Relaxed structures: ZrV2

One point defect at a time was put into ZrV2: V vacancy; Zr-on-V antisite; Zr vacancy. The perfect cell has 24 atoms. Its lattice was held, and the atoms relaxed.

A neutral V vacancy in ZrV2 (Fd-3m), 24-atom cell, relaxed in PBEsol (GPAW):
{"group": "R-3m", "cell": {"a": 10.273, "c": 12.582}, "sites": [["V", "9d", 0, 0.5, 0.5], ["V", "18f", 0, 0.252, 0], ["V", "18h", 0.0824, 0.1648, 0.652], ["Zr", "6c", 0, 0, 0.1292], ["Zr", "18h", 0.0122, 0.5061, 0.8772]]}

A neutral Zr-on-V antisite in ZrV2 (Fd-3m), 24-atom cell, relaxed in r2SCAN (VASP):
{"group": "R-3m", "cell": {"a": 10.374, "c": 12.706}, "sites": [["V", "9d", 0, 0.5, 0.5], ["V", "18f", 0, 0.2483, 0], ["V", "18h", 0.0863, 0.1726, 0.6791], ["Zr", "3b", 0, 0, 0.5], ["Zr", "6c", 0, 0, 0.1226], ["Zr", "18h", 0.0033, 0.5017, 0.8753]]}

A neutral Zr-on-V antisite in ZrV2 (Fd-3m), 24-atom cell, relaxed in PBEsol (GPAW):
{"group": "R-3m", "cell": {"a": 10.273, "c": 12.582}, "sites": [["V", "9d", 0, 0.5, 0.5], ["V", "18f", 0, 0.2486, 0], ["V", "18h", 0.086, 0.1721, 0.6763], ["Zr", "3b", 0, 0, 0.5], ["Zr", "6c", 0, 0, 0.1233], ["Zr", "18h", 0.0034, 0.5017, 0.8753]]}

A neutral Zr vacancy in ZrV2 (Fd-3m), 24-atom cell, relaxed in r2SCAN (VASP):
{"group": "P-43m", "cell": {"a": 7.336}, "sites": [["V", "4e", 0.3756, 0.3756, 0.6244], ["V", "12i", 0.1358, 0.1358, 0.6014], ["Zr", "3c", 0, 0.5, 0.5], ["Zr", "4e", 0.235, 0.235, 0.235]]}

A neutral Zr vacancy in ZrV2 (Fd-3m), 24-atom cell, relaxed in PBEsol (GPAW):
{"group": "P-43m", "cell": {"a": 7.264}, "sites": [["V", "4e", 0.3762, 0.3762, 0.6238], ["V", "12i", 0.1355, 0.1355, 0.6032], ["Zr", "3c", 0, 0.5, 0.5], ["Zr", "4e", 0.2347, 0.2347, 0.2347]]}
